Relaxed structures: NbW3S3Se5

Biaxial strain was applied to NbW3S3Se5 in the (001) plane. Positive strain is tensile. Indices refer to the conventional cell of the ordered crystal (Pm). The atoms and the rest of the lattice relaxed, so that the only stress is the imposed one.

NbW3S3Se5 (Pm), +1.2% biaxial strain in the (001) plane, relaxed in PBE+D3(BJ) (VASP):
{"group": "Pm", "cell": {"a": 5.729, "b": 3.31, "c": 12.419, "beta": 90.56}, "sites": [["Nb", "1a", 0.1726, 0, 0.7457], ["S", "1b", 0.3302, 0.5, 0.6214], ["S", "1b", 0.669, 0.5, 0.1281], ["S", "1b", 0.6735, 0.5, 0.3749], ["Se", "1a", 0.1669, 0, 0.118], ["Se", "1a", 0.1735, 0, 0.3854], ["Se", "1a", 0.8226, 0, 0.6118], ["Se", "1a", 0.8288, 0, 0.8795], ["Se", "1b", 0.3353, 0.5, 0.8864], ["W", "1a", 0.83, 0, 0.2517], ["W", "1b", 0.3447, 0.5, 0.2515], ["W", "1b", 0.6531, 0.5, 0.7456]]}

NbW3S3Se5 (Pm), +2.4% biaxial strain in the (001) plane, relaxed in PBE+D3(BJ) (VASP):
{"group": "Pm", "cell": {"a": 5.797, "b": 3.349, "c": 12.373, "beta": 90.58}, "sites": [["Nb", "1a", 0.1727, 0, 0.7457], ["S", "1b", 0.3306, 0.5, 0.6223], ["S", "1b", 0.6688, 0.5, 0.1284], ["S", "1b", 0.6736, 0.5, 0.3744], ["Se", "1a", 0.1667, 0, 0.1187], ["Se", "1a", 0.1733, 0, 0.3846], ["Se", "1a", 0.8221, 0, 0.6125], ["Se", "1a", 0.8287, 0, 0.8789], ["Se", "1b", 0.3357, 0.5, 0.8859], ["W", "1a", 0.8292, 0, 0.2516], ["W", "1b", 0.3453, 0.5, 0.2514], ["W", "1b", 0.6533, 0.5, 0.7457]]}

NbW3S3Se5 (Pm), +3.6% biaxial strain in the (001) plane, relaxed in PBE+D3(BJ) (VASP):
{"group": "Pm", "cell": {"a": 5.865, "b": 3.388, "c": 12.33, "beta": 90.6}, "sites": [["Nb", "1a", 0.173, 0, 0.7456], ["S", "1b", 0.3313, 0.5, 0.6233], ["S", "1b", 0.6685, 0.5, 0.1288], ["S", "1b", 0.6734, 0.5, 0.3739], ["Se", "1a", 0.1664, 0, 0.1194], ["Se", "1a", 0.1729, 0, 0.3837], ["Se", "1a", 0.8217, 0, 0.6132], ["Se", "1a", 0.8287, 0, 0.8782], ["Se", "1b", 0.3362, 0.5, 0.8852], ["W", "1a", 0.8282, 0, 0.2515], ["W", "1b", 0.3458, 0.5, 0.2514], ["W", "1b", 0.6537, 0.5, 0.7458]]}

NbW3S3Se5 (Pm), +3.6% biaxial strain in the (001) plane, other dimensions held, relaxed in PBE+D3(BJ) (VASP):
{"group": "Pm", "cell": {"a": 5.865, "b": 3.388, "c": 12.468, "beta": 90.56}, "sites": [["Nb", "1a", 0.1729, 0, 0.7456], ["S", "1b", 0.3311, 0.5, 0.6245], ["S", "1b", 0.6689, 0.5, 0.1301], ["S", "1b", 0.6735, 0.5, 0.3727], ["Se", "1a", 0.1668, 0, 0.1207], ["Se", "1a", 0.173, 0, 0.3825], ["Se", "1a", 0.8217, 0, 0.6144], ["Se", "1a", 0.8283, 0, 0.8768], ["Se", "1b", 0.3358, 0.5, 0.884], ["W", "1a", 0.8285, 0, 0.2516], ["W", "1b", 0.346, 0.5, 0.2514], ["W", "1b", 0.6533, 0.5, 0.7457]]}
